NbRuCo2 (P4/mmm)

This crystal was modelled from NbRhCo2 (P4/mmm; itself made from NbCo3 by substitution) by replacing Rh by Ru.

VASP relaxed the cell in PBEsol, with PBE PAW potentials (Co, Nb_sv, Ru_pv), a 450 eV cutoff, Gaussian smearing of 0.1 eV. A copy was also relaxed with the machine-learned potential PET-OMat-S.

Computing times, on virtual CPUs of a shared server
Method | k-points | One run
PBEsol (VASP) | 9×9×9 | 47 s on 1 CPU
r2SCAN (VASP) | 9×9×9 | 4.7 min on 1 CPU
PET-OMat-S | n/a | under 1 s on 1 CPU
One run is the wall time to compute the 4-atom cell from scratch, at fixed geometry with those k-points, plus any analysis of its bands, orbitals and charges, which differs between methods.

The properties listed below are for a state with no moment on Co. The plasma energy is the unscreened one, from the bands' slopes on the Fermi surface, which was sampled on a fine grid of its own, and not on the k-mesh. It is not the plasmon's energy, which is shifted by transitions between bands. Among metals that have been measured, Drude fits to optical data mostly come within 10% of such values for simple and noble metals. They are up to about 40% lower for transition metals and their compounds, and lower still for strongly correlated ones. The mean over directions is a root mean square. The product ρλ of resistivity and mean free path follows from the Fermi surface alone, which was sampled on a fine grid of its own, and not on the k-mesh. It assumes one mean free path λ for all electrons, and gives neither ρ nor λ by itself. The smaller it is, the less resistivity a thin film's or wire's surfaces add. As a guide to real films it is rough: among metals that have been measured, fits to resistivity against thickness match it for some, and are larger for most, at times tenfold. The mean over directions is a harmonic one.

Property | Method and value
Formation energy (eV/atom) | PBEsol gives −0.177, PET-OMat-S gives −0.132
Volume per atom (Å³) | PBEsol gives 12.47, PET-OMat-S gives 13.05
Drude plasma energy (mean over directions), in eV | PBEsol gives 5.42
Resistivity times mean free path, ρλ (mean over directions), in 10⁻¹⁶ Ω m² | PBEsol gives 6.4

It has no band gap in PBEsol, and the states at the Fermi level are mainly Co d and Ru d.

At 0 K, PBEsol finds no imaginary vibration at the zone centre.

The crystal is tetragonal (P4/mmm). Its primitive cell in extended XYZ format, in Å:
4
Lattice="3.6887 0 0 0 3.6887 0 0 0 3.6658" pbc="T T T"
Co 0 1.844 1.833
Co 1.844 0 1.833
Nb 0 0 0
Ru 1.844 1.844 0